Relaxed structures: PtAs2

In PtAs2, every As atom was replaced by N or P. Each began in the structure of PtAs2, and the atoms and the lattice relaxed within its symmetry.

PtAs2 (Pa-3), relaxed in r2SCAN (our DFT code):
{"group": "Pa-3", "cell": {"a": 6.009}, "sites": [["As", "8c", 0.1161, 0.6161, 0.8839], ["Pt", "4a", 0, 0, 0]]}

PtAs2 (Pa-3), relaxed in AM05 (Quantum ESPRESSO):
{"group": "Pa-3", "cell": {"a": 5.983}, "sites": [["As", "8c", 0.1172, 0.6172, 0.8828], ["Pt", "4a", 0, 0, 0]]}

PtAs2 (Pa-3), relaxed in HSE06 (our DFT code):
{"group": "Pa-3", "cell": {"a": 5.98}, "sites": [["As", "8c", 0.1162, 0.6162, 0.8838], ["Pt", "4a", 0, 0, 0]]}

PtAs2 (Pa-3), relaxed in HISS+SOC (our DFT code):
{"group": "Pa-3", "cell": {"a": 5.951}, "sites": [["As", "8c", 0.1158, 0.6158, 0.8842], ["Pt", "4a", 0, 0, 0]]}

PtN2 (Pa-3), relaxed in r2SCAN (our DFT code):
{"group": "Pa-3", "cell": {"a": 4.821}, "sites": [["N", "8c", 0.0849, 0.5849, 0.9151], ["Pt", "4a", 0, 0, 0]]}

PtN2 (Pa-3), relaxed in HISS+SOC (our DFT code):
{"group": "Pa-3", "cell": {"a": 4.758}, "sites": [["N", "8c", 0.0858, 0.5858, 0.9142], ["Pt", "4a", 0, 0, 0]]}

PtP2 (Pa-3), relaxed in r2SCAN (our DFT code):
{"group": "Pa-3", "cell": {"a": 5.726}, "sites": [["P", "8c", 0.1101, 0.6101, 0.8899], ["Pt", "4a", 0, 0, 0]]}

PtP2 (Pa-3), relaxed in AM05 (Quantum ESPRESSO):
{"group": "Pa-3", "cell": {"a": 5.686}, "sites": [["P", "8c", 0.111, 0.611, 0.889], ["Pt", "4a", 0, 0, 0]]}

PtP2 (Pa-3), relaxed in HISS+SOC (our DFT code):
{"group": "Pa-3", "cell": {"a": 5.671}, "sites": [["P", "8c", 0.1101, 0.6101, 0.8899], ["Pt", "4a", 0, 0, 0]]}

PtP2 (Pa-3), held on the lattice of PtAs2, relaxed in r2SCAN (our DFT code):
{"group": "Pa-3", "cell": {"a": 6.009}, "sites": [["P", "8c", 0.1084, 0.6084, 0.8916], ["Pt", "4a", 0, 0, 0]]}

PtP2 (Pa-3), held on the lattice of PtAs2, relaxed in HSE06 (our DFT code):
{"group": "Pa-3", "cell": {"a": 5.98}, "sites": [["P", "8c", 0.1087, 0.6087, 0.8913], ["Pt", "4a", 0, 0, 0]]}

PtP2 (Pa-3), held on the lattice of PtAs2, relaxed in HISS+SOC (our DFT code):
{"group": "Pa-3", "cell": {"a": 5.952}, "sites": [["P", "8c", 0.1085, 0.6085, 0.8915], ["Pt", "4a", 0, 0, 0]]}
